Relaxed structures: Hf6RuGa2

One point defect at a time was put into Hf6RuGa2: Ga vacancy; Hf-on-Ga antisite; Hf vacancy (14-fold site). The perfect cell has 27 atoms. Its lattice was held, and the atoms relaxed.

Hf6RuGa2 (P-62m), relaxed in r2SCAN:
{"group": "P-62m", "cell": {"a": 7.83, "c": 3.317}, "sites": [["Ga", "2d", "1/3", "2/3", 0.5], ["Hf", "3f", 0, 0.6009, 0], ["Hf", "3g", 0, 0.2612, 0.5], ["Ru", "1a", 0, 0, 0]]}

Hf6RuGa2 (P-62m), relaxed in PBEsol:
{"group": "P-62m", "cell": {"a": 7.778, "c": 3.276}, "sites": [["Ga", "2d", "1/3", "2/3", 0.5], ["Hf", "3f", 0, 0.6013, 0], ["Hf", "3g", 0, 0.2632, 0.5], ["Ru", "1a", 0, 0, 0]]}

A neutral Ga vacancy in Hf6RuGa2 (P-62m), 27-atom cell, relaxed in r2SCAN:
{"group": "P-6", "cell": {"a": 7.83, "c": 9.95}, "sites": [["Ga", "1e", "2/3", "1/3", 0], ["Ga", "2h", "1/3", "2/3", 0.3503], ["Ga", "2i", "2/3", "1/3", 0.3155], ["Hf", "3j", 0.2638, 0.2527, 0], ["Hf", "3k", 0.4075, 0.0178, 0.5], ["Hf", "6l", 0.0003, 0.7389, 0.3311], ["Hf", "6l", 0.0184, 0.4115, 0.165], ["Ru", "1b", 0, 0, 0.5], ["Ru", "2g", 0, 0, 0.1662]]}

A neutral Ga vacancy in Hf6RuGa2 (P-62m), 27-atom cell, relaxed in PBEsol:
{"group": "P-6", "cell": {"a": 7.778, "c": 9.828}, "sites": [["Ga", "1e", "2/3", "1/3", 0], ["Ga", "2h", "1/3", "2/3", 0.3494], ["Ga", "2i", "2/3", "1/3", 0.3153], ["Hf", "3j", 0.2665, 0.2559, 0], ["Hf", "3k", 0.4064, 0.0164, 0.5], ["Hf", "6l", 0.019, 0.411, 0.1642], ["Hf", "6l", 0.2633, 0.2631, 0.3309], ["Ru", "1b", 0, 0, 0.5], ["Ru", "2g", 0, 0, 0.1656]]}

A neutral Hf-on-Ga antisite in Hf6RuGa2 (P-62m), 27-atom cell, relaxed in r2SCAN:
{"group": "P-6", "cell": {"a": 7.83, "c": 9.95}, "sites": [["Ga", "1e", "2/3", "1/3", 0], ["Ga", "2h", "1/3", "2/3", 0.3261], ["Ga", "2i", "2/3", "1/3", 0.3431], ["Hf", "1c", "1/3", "2/3", 0], ["Hf", "3j", 0.2597, 0.2572, 0], ["Hf", "3k", 0.0064, 0.4031, 0.5], ["Hf", "6l", 0.0025, 0.7384, 0.3334], ["Hf", "6l", 0.404, 0.0129, 0.1699], ["Ru", "1b", 0, 0, 0.5], ["Ru", "2g", 0, 0, 0.1703]]}

A neutral Hf-on-Ga antisite in Hf6RuGa2 (P-62m), 27-atom cell, relaxed in PBEsol:
{"group": "P-6", "cell": {"a": 7.778, "c": 9.828}, "sites": [["Ga", "1e", "2/3", "1/3", 0], ["Ga", "2h", "1/3", "2/3", 0.3265], ["Ga", "2i", "2/3", "1/3", 0.3419], ["Hf", "1c", "1/3", "2/3", 0], ["Hf", "3j", 0.2618, 0.2586, 0], ["Hf", "3k", 0.0064, 0.4027, 0.5], ["Hf", "6l", 0.0018, 0.7359, 0.3338], ["Hf", "6l", 0.402, 0.0115, 0.1698], ["Ru", "1b", 0, 0, 0.5], ["Ru", "2g", 0, 0, 0.1705]]}

A neutral Hf vacancy (14-fold site) in Hf6RuGa2 (P-62m), 27-atom cell, relaxed in r2SCAN (doubtful: the result may have an error that comes from the set-up or the analysis):
{"group": "Amm2", "cell": {"a": 9.95, "b": 13.563, "c": 7.83}, "sites": [["Ga", "4d", 0, 0.1759, 0.4962], ["Ga", "8f", 0.3267, 0.1694, 0.4983], ["Hf", "2b", 0.5, 0, 0.4019], ["Hf", "4c", 0.1592, 0, 0.423], ["Hf", "4c", 0.3446, 0, 0.7387], ["Hf", "4d", 0, 0.1252, 0.1443], ["Hf", "4e", 0.5, 0.2033, 0.801], ["Hf", "8f", 0.1626, 0.1881, 0.7993], ["Hf", "8f", 0.3273, 0.125, 0.1296], ["Ru", "2b", 0.5, 0, 0.0066], ["Ru", "4c", 0.1544, 0, 0.9698]]}

A neutral Hf vacancy (14-fold site) in Hf6RuGa2 (P-62m), 27-atom cell, relaxed in PBEsol (doubtful: the result may have an error that comes from the set-up or the analysis):
{"group": "Amm2", "cell": {"a": 9.828, "b": 13.472, "c": 7.778}, "sites": [["Ga", "4d", 0, 0.1753, 0.4972], ["Ga", "8f", 0.3264, 0.1698, 0.4978], ["Hf", "2b", 0.5, 0, 0.4004], ["Hf", "4c", 0.1591, 0, 0.421], ["Hf", "4c", 0.3436, 0, 0.736], ["Hf", "4d", 0, 0.1267, 0.1453], ["Hf", "4e", 0.5, 0.2032, 0.8001], ["Hf", "8f", 0.1623, 0.1873, 0.8003], ["Hf", "8f", 0.3275, 0.1262, 0.1305], ["Ru", "2b", 0.5, 0, 0.0052], ["Ru", "4c", 0.154, 0, 0.9718]]}
